Relaxed structures: YGa2AlN4

In YGa2AlN4, a fraction x of the Ga atoms was replaced by In. Every composition used one cell of 8 atoms with 2 of these sites, and the atoms and the lattice relaxed.

YGa2AlN4 (Pmm2), relaxed in MS-PBEl (VASP):
{"group": "Pmm2", "cell": {"a": 3.301, "b": 6.857, "c": 4.503}, "sites": [["Al", "1c", 0.5, 0, 0.5097], ["Ga", "2g", 0, 0.2305, 0.9992], ["N", "1a", 0, 0, 0.2791], ["N", "1b", 0, 0.5, 0.1835], ["N", "2h", 0.5, 0.2181, 0.7608], ["Y", "1d", 0.5, 0.5, 0.5078]]}

YGa2AlN4 (Pmm2), relaxed in HISS (our DFT code):
{"group": "Pmm2", "cell": {"a": 3.275, "b": 6.81, "c": 4.417}, "sites": [["Al", "1c", 0.5, 0, 0.5095], ["Ga", "2g", 0, 0.229, 0.9997], ["N", "1a", 0, 0, 0.2774], ["N", "1b", 0, 0.5, 0.1786], ["N", "2h", 0.5, 0.2169, 0.7623], ["Y", "1d", 0.5, 0.5, 0.5105]]}

YInGaAlN4 (Pm), relaxed in PBEsol (our DFT code):
{"group": "Pm", "cell": {"a": 4.52, "b": 3.371, "c": 7.048, "beta": 90.03}, "sites": [["Al", "1b", 0.4899, 0.5, 0.991], ["Ga", "1a", 0.998, 0, 0.7688], ["In", "1a", 0.995, 0, 0.2284], ["N", "1a", 0.7084, 0, 0.9794], ["N", "1a", 0.8037, 0, 0.5157], ["N", "1b", 0.228, 0.5, 0.784], ["N", "1b", 0.2865, 0.5, 0.2221], ["Y", "1b", 0.4905, 0.5, 0.5107]]}

YInGaAlN4 (Pm), relaxed in MS-PBEl (VASP):
{"group": "Pm", "cell": {"a": 4.564, "b": 3.392, "c": 7.085, "beta": 90.02}, "sites": [["Al", "1b", 0.5115, 0.5, 0.9908], ["Ga", "1a", 0, 0, 0.7707], ["In", "1a", 0.0051, 0, 0.2273], ["N", "1a", 0.1967, 0, 0.5167], ["N", "1a", 0.2943, 0, 0.978], ["N", "1b", 0.7126, 0.5, 0.2214], ["N", "1b", 0.7716, 0.5, 0.7846], ["Y", "1b", 0.5082, 0.5, 0.5106]]}

YInGaAlN4 (Pm), relaxed in HISS (our DFT code):
{"group": "Pm", "cell": {"a": 4.508, "b": 3.357, "c": 7.002, "beta": 90.13}, "sites": [["Al", "1b", 0.4888, 0.5, 0.9914], ["Ga", "1a", 0.997, 0, 0.7695], ["In", "1a", 0.9965, 0, 0.2276], ["N", "1a", 0.7097, 0, 0.9801], ["N", "1a", 0.8074, 0, 0.5144], ["N", "1b", 0.2262, 0.5, 0.7852], ["N", "1b", 0.2834, 0.5, 0.2209], ["Y", "1b", 0.4909, 0.5, 0.511]]}

YIn2AlN4 (Pmm2), relaxed in HSE06 (our DFT code):
{"group": "Pmm2", "cell": {"a": 3.466, "b": 7.169, "c": 4.684}, "sites": [["Al", "1c", 0.5, 0, 0.512], ["In", "2g", 0, 0.2297, 0.0018], ["N", "1a", 0, 0, 0.3046], ["N", "1b", 0, 0.5, 0.2134], ["N", "2h", 0.5, 0.2199, 0.7307], ["Y", "1d", 0.5, 0.5, 0.505]]}

YIn2AlN4 (Pmm2), relaxed in PBEsol (our DFT code):
{"group": "Pmm2", "cell": {"a": 3.465, "b": 7.184, "c": 4.664}, "sites": [["Al", "1c", 0.5, 0, 0.5108], ["In", "2g", 0, 0.2302, 0.0021], ["N", "1a", 0, 0, 0.3055], ["N", "1b", 0, 0.5, 0.2147], ["N", "2h", 0.5, 0.2205, 0.7292], ["Y", "1d", 0.5, 0.5, 0.5064]]}

YIn2AlN4 (Pmm2), relaxed in r2SCAN (our DFT code):
{"group": "Pmm2", "cell": {"a": 3.471, "b": 7.202, "c": 4.685}, "sites": [["Al", "1c", 0.5, 0, 0.5117], ["In", "2g", 0, 0.2295, 0.0021], ["N", "1a", 0, 0, 0.3063], ["N", "1b", 0, 0.5, 0.2127], ["N", "2h", 0.5, 0.2192, 0.7295], ["Y", "1d", 0.5, 0.5, 0.5063]]}

YIn2AlN4 (Pmm2), relaxed in HISS (our DFT code):
{"group": "Pmm2", "cell": {"a": 3.45, "b": 7.133, "c": 4.657}, "sites": [["Al", "1c", 0.5, 0, 0.512], ["In", "2g", 0, 0.2295, 0.0017], ["N", "1a", 0, 0, 0.3029], ["N", "1b", 0, 0.5, 0.2108], ["N", "2h", 0.5, 0.2192, 0.7327], ["Y", "1d", 0.5, 0.5, 0.5055]]}
